Relaxed structures: W2Te3S

In a sheet of W2Te3S, a fraction x of the W atoms was replaced by Ti. Every composition used one cell of 12 atoms with 4 of these sites, and the atoms and the in-plane lattice relaxed.

A sheet of TiW3Te6S2, relaxed in PBEsol (VASP):
12
Lattice="5.9901 3.4553 0 -5.9901 3.4553 0 0 0 16.7419" pbc="T T F"
Te -3.979 3.455 6.523
Te 2.088 3.455 6.544
S -0.998 1.728 6.904
S -0.998 5.183 6.904
W 0.896 1.756 8.313
Ti -1.864 3.455 8.315
W 4.203 3.455 8.329
W 0.896 5.155 8.313
Te -3.985 3.455 10.082
Te 2.073 3.455 10.072
Te -0.968 1.746 10.281
Te -0.968 5.164 10.281

A sheet of TiWTe3S, relaxed in PBEsol (VASP):
12
Lattice="6.1005 3.4118 0 -6.1005 3.4118 0 0 0 16.7222" pbc="T T F"
Te -4.047 3.412 6.522
Te 2.053 3.412 6.522
S -1.024 1.706 6.879
S -1.024 5.118 6.879
W 0.896 1.706 8.31
Ti -1.831 3.412 8.283
Ti 4.269 3.412 8.283
W 0.896 5.118 8.31
Te -4.018 3.412 10.055
Te 2.082 3.412 10.055
Te -0.961 1.706 10.321
Te -0.961 5.118 10.321

A sheet of Ti3WTe6S2, spin-polarized, relaxed in PBEsol (VASP):
12
Lattice="6.0971 3.4527 0 -6.0971 3.4527 0 0 0 16.7026" pbc="T T F"
Te -4.033 3.429 6.479
Te 2.064 3.476 6.479
S -1.029 1.726 6.916
S -0.988 5.179 6.905
Ti 0.936 1.726 8.261
Ti 4.196 3.437 8.255
Ti -1.902 3.468 8.255
W 0.933 5.179 8.329
Te -4.016 3.446 10.085
Te 2.082 3.459 10.085
Te -0.939 1.726 10.3
Te -0.973 5.179 10.269
